Relaxed structures: GeSi3O8

Biaxial strain was applied to GeSi3O8 in the (001) plane. Positive strain is tensile. Indices refer to the conventional cell of the ordered crystal (Cmmm). On the tetragonal axes of the simpler crystal in which Si and Ge aren't told apart, (001) is of the type {001}. The atoms and the rest of the lattice relaxed, so that the only stress is the imposed one.

GeSi3O8 (Cmmm), +2.4% biaxial strain in the (001) plane, relaxed in PBEsol (VASP):
{"group": "Cmmm", "cell": {"a": 6.13, "b": 6.178, "c": 5.409}, "sites": [["Ge", "2a", 0, 0, 0], ["O", "4i", 0, 0.3164, 0], ["O", "4j", 0, 0.3092, 0.5], ["O", "8o", 0.1959, 0, 0.2616], ["Si", "2d", 0, 0, 0.5], ["Si", "4l", 0, 0.5, 0.2537]]}

GeSi3O8 (Cmmm), +2.4% biaxial strain in the (001) plane, other dimensions held, relaxed in PBEsol (VASP):
{"group": "Cmmm", "cell": {"a": 6.13, "b": 6.178, "c": 5.475}, "sites": [["Ge", "2a", 0, 0, 0], ["O", "4i", 0, 0.3165, 0], ["O", "4j", 0, 0.3092, 0.5], ["O", "8o", 0.1958, 0, 0.2616], ["Si", "2d", 0, 0, 0.5], ["Si", "4l", 0, 0.5, 0.2539]]}
